Magnetic moments of Tm2LaNi2Sn7 (Cmmm)

The starting structure is that of La3Ni2Sn7 (Cmmm), with the La on one of its sites replaced by Tm.

VASP relaxed the atoms and the lattice in PBE, with PBE PAW potentials (Ni_pv, Sn_d, La, Tm_3), a 520 eV cutoff, Gaussian smearing of 0.1 eV and 6×6×6 k-points along the computed cell's own vectors. The spins are collinear and spin–orbit coupling is left out, so no moment has an orbital part. An atom's moment is the part within a sphere round it, so the atoms' moments needn't add up to the cell's.

Computing times, on virtual CPUs of a shared Intel Xeon server
Method | k-points | Work | Runs | Total CPU time
PBE (VASP) | 6×6×6 | 1 cell of 12 atoms, relaxed | 7 | 13 h
A total includes any relaxation, mostly from another method's geometry, and further runs for band edges, spin states, other properties or references, whose cells and meshes can differ.

The 4f electrons of Tm are frozen in the core, as in Tm³⁺, so no computed moment includes theirs. By Hund's rules the free ion has 7 μB, from spin and orbit together, and a crystal's field can lower that. The PBE formation energy is against the pure elements, each relaxed by the same method, and has no fitted corrections. In a test on known compounds, such values lay typically 0.05 eV per atom from measured enthalpies, and over 0.18 in one case of ten. It doesn't show whether the crystal is stable against other compounds.

Net spin moment of the 12-atom cell, without the 4f electrons of Tm: PBE gives 0.00 μB
Formation energy: PBE gives −0.472 eV/atom
Volume: PBE gives 23.95 Å³ per atom

In PBE the state given has no atom with a moment of 0.1 μB or more, and no gap or one of under 0.1 eV. Its spins started with sizes of 1.5 μB on Ni. The crystal was first relaxed from a start with parallel spins, and two other patterns of signs were then tried at that geometry. Both ended with much the same moments as the first. An order that wasn't tried may lie lower. The relaxation kept the symmetry of the atoms and their starting spins. Any distortions of under 0.02 Å were then averaged out.

The crystal is orthorhombic, Cmmm (No. 65), with a = 4.654 Å, b = 27.265 Å, c = 4.530 Å. These and the sites are of the conventional cell, and the computed one has 12 atoms.

Element | Site | Position | Spin moment in PBE, without the 4f electrons of Tm (μB)
Ni | 4j | 0, 0.3694, 1/2 | 0.00
Sn | 4j | 0, 0.0932, 1/2 | 0.00
Sn | 4j | 0, 0.2799, 1/2 | 0.00
Sn | 2a | 0, 0, 0 | 0.00
Sn | 4i | 0, 0.4085, 0 | 0.00
La | 2c | 0, 1/2, 1/2 | 0.00
Tm | 4i | 0, 0.1871, 0 | 0.00